Relaxed structures: Co2PdNi

In Co2PdNi, every Ni atom was replaced by Mn, Fe or Pt. Each began in the structure of Co2PdNi, and the atoms and the lattice relaxed within its symmetry.

Co2PdNi (P21/m), spin-polarized, relaxed in PBEsol (GPAW):
{"group": "P2_1/m", "cell": {"a": 5.137, "b": 2.563, "c": 7.499, "beta": 109.61}, "sites": [["Co", "2e", 0.3148, 0.25, 0.3684], ["Co", "2e", 0.4194, 0.75, 0.1122], ["Ni", "2e", 0.0531, 0.25, 0.881], ["Pd", "2e", 0.1997, 0.75, 0.6366]]}

Co2PdPt (P21/m), held on the lattice of Co2PdNi, spin-polarized, relaxed in PBEsol (GPAW):
{"group": "P2_1/m", "cell": {"a": 5.138, "b": 2.563, "c": 7.498, "beta": 109.61}, "sites": [["Co", "2e", 0.3234, 0.25, 0.3714], ["Co", "2e", 0.437, 0.75, 0.1234], ["Pd", "2e", 0.2065, 0.75, 0.6185], ["Pt", "2e", 0.0628, 0.25, 0.8697]]}
